Relaxed structures: ZrTiSi2

The outermost plane of Ti on both faces of a (100) film of ZrTiSi2 was replaced by Co, Hf or Ta. The film has 16 atoms in its cell. They relaxed, at the in-plane lattice that an earlier step gave it.

A (100) film of ZrTiSi2, about 7 Å thick (on the ordered crystal's own axes), relaxed in PBEsol (GPAW):
16
Lattice="6.6974 0 0 0 5.1405 0 0 0 18.5507" pbc="T T F"
Si 4.659 3.092 6.419
Si 1.561 4.573 6.432
Zr 0.531 1.988 6.586
Ti 3.878 0.576 6.725
Ti 2.869 3.218 8.32
Zr 6.211 4.506 8.287
Si 2.03 0.745 8.374
Si 5.254 1.864 8.365
Ti 3.829 0.648 10.231
Si 4.668 3.315 10.177
Si 1.444 4.434 10.185
Zr 0.486 1.936 10.264
Ti 2.819 3.146 11.825
Zr 6.167 4.558 11.965
Si 2.038 0.522 12.132
Si 5.136 2.003 12.119

A (100) film of ZrTiSi2, about 7 Å thick (on the ordered crystal's own axes), with Co for the outermost Ti, relaxed in PBEsol (GPAW):
16
Lattice="6.6974 0 0 0 5.1405 0 0 0 18.7066" pbc="T T F"
Si 4.629 3.317 6.515
Si 1.716 4.553 6.49
Zr 0.511 2.022 6.66
Co 3.856 0.367 7.176
Si 2.029 0.728 8.432
Si 5.161 1.865 8.362
Zr 6.229 4.511 8.399
Ti 2.845 3.2 8.461
Ti 3.853 0.63 10.245
Zr 0.468 1.94 10.308
Si 4.668 3.298 10.274
Si 1.536 4.435 10.345
Co 2.841 2.937 11.53
Zr 6.187 4.593 12.046
Si 2.068 0.746 12.192
Si 4.981 1.983 12.217

A (100) film of ZrTiSi2, about 7 Å thick (on the ordered crystal's own axes), with Hf for the outermost Ti, relaxed in PBEsol (GPAW):
16
Lattice="6.6974 0 0 0 5.1405 0 0 0 18.7066" pbc="T T F"
Si 4.71 3.128 6.479
Si 1.486 4.545 6.506
Hf 3.881 0.584 6.646
Zr 0.529 1.968 6.663
Si 5.253 1.875 8.448
Ti 2.864 3.211 8.389
Zr 6.21 4.516 8.384
Si 2.03 0.735 8.453
Ti 3.834 0.641 10.317
Zr 0.488 1.945 10.323
Si 4.667 3.305 10.254
Si 1.444 4.446 10.259
Zr 6.169 4.538 12.044
Hf 2.817 3.154 12.061
Si 1.988 0.558 12.227
Si 5.212 1.974 12.2

A (100) film of ZrTiSi2, about 7 Å thick (on the ordered crystal's own axes), with Ta for the outermost Ti, relaxed in PBEsol (GPAW):
16
Lattice="6.6974 0 0 0 5.1405 0 0 0 18.7066" pbc="T T F"
Si 4.608 3.119 6.452
Si 1.582 4.544 6.488
Zr 0.529 1.969 6.642
Ta 3.872 0.593 6.85
Zr 6.188 4.51 8.342
Si 5.289 1.893 8.446
Ti 2.872 3.197 8.408
Si 1.989 0.738 8.462
Si 4.709 3.308 10.244
Ti 3.826 0.626 10.299
Si 1.408 4.463 10.261
Zr 0.509 1.939 10.364
Ta 2.825 3.163 11.857
Zr 6.168 4.539 12.064
Si 5.115 1.974 12.218
Si 2.089 0.548 12.255
